Computed properties of YLuAl2O6 (R-3)

YLuAl2O6 was derived from YSc3O6 (R-3; itself made from Sc2O3 by substitution) by replacing 66.7% of the Sc by Al in an ordered pattern, then replacing Sc by Lu.

Method
The geometry is from r2SCAN (our DFT code, 500 eV cutoff) under symmetry constraints. Single-point runs followed with the hybrid HSE06 (our DFT code). Values from PBEsol (our DFT code) and the machine-learned potential SevenNet-l3i5 follow a separate relaxation.

Computing times, on virtual CPUs of a shared Intel Xeon server
Method | k-points | One run
r2SCAN (our DFT code) | 6×6×6 | 73 s on 1 CPU
PBEsol (our DFT code) | 6×6×6 | 42 s on 1 CPU
r2SCAN+rVV10 (VASP) | 6×6×6 | not given
mBEEF (VASP) | 6×6×6 | not given
HSE06 (our DFT code) | 4×4×4 | 91 s on 1 CPU
DD-RSH-CAM (our DFT code) | 4×4×4 | 3.5 min on 1 CPU
HSE06+BSE (VASP) | 5×5×5 | not given
SevenNet-l3i5 | n/a | 1.1 s on 1 CPU
One run is the wall time to compute the 10-atom cell from scratch, at fixed geometry with those k-points, plus any analysis of its bands, orbitals and charges, which differs between methods. One run of DD-RSH-CAM (our DFT code) leaves out the run for its permittivity. The time of a method with +BSE in its name includes its semilocal bands and screening, but not the run whose gap it borrows.

Structure
The crystal is trigonal (R-3). Its primitive cell in fractional coordinates:
a, b, c = 6.045, 6.045, 6.045 Å; α, β, γ = 51.3°, 51.3°, 51.3°
O 0.4386 0.0793 0.684
O 0.9207 0.316 0.5614
O 0.316 0.5614 0.9207
O 0.684 0.4386 0.0793
O 0.0793 0.684 0.4386
O 0.5614 0.9207 0.316
Al 0.6848 0.6848 0.6848
Al 0.3152 0.3152 0.3152
Lu 0.5 0.5 0.5
Y 0 0 0

Y has 6 O at 2.24 Å.

Properties
Property | Method and value
Band gap (eV) | r2SCAN gives 5.16, HSE06 gives 6.28, PBEsol gives 4.52
Formation energy (eV/atom) | r2SCAN gives −3.431, PBEsol gives −3.219, SevenNet-l3i5 gives −3.178
Volume per atom (Å³) | r2SCAN gives 12.42, PBEsol gives 12.36, SevenNet-l3i5 gives 12.65
Mean static permittivity | r2SCAN gives 14.7, PBEsol gives 14.8
Bulk modulus (GPa) | PBEsol gives 158, SevenNet-l3i5 gives 143
Harmonic-mean electron mass (m_e) | r2SCAN gives 0.464, PBEsol gives 0.435

In r2SCAN the gap is direct; the valence edge is mainly O p. The hybrid DD-RSH-CAM in our DFT code disagrees on the band gap, giving 8.10 eV. Excitons were added by the Bethe-Salpeter equation (HSE06+BSE, in VASP), on PBEsol bands moved rigidly to the gap of HSE06. The equation's k-mesh and limited bands can put its refractive index 5% off, or 10% near the absorption edge. HSE06's gap is often 1 to 3 eV too narrow in a wide-gap crystal, and about 1 eV in a thin film, which puts the excitons too low by as much, and an index up to 15% too high. In HSE06+BSE, the mean refractive index at 589 nm is 1.92.

Stability
At 0 K, r2SCAN finds no imaginary vibration at the zone centre.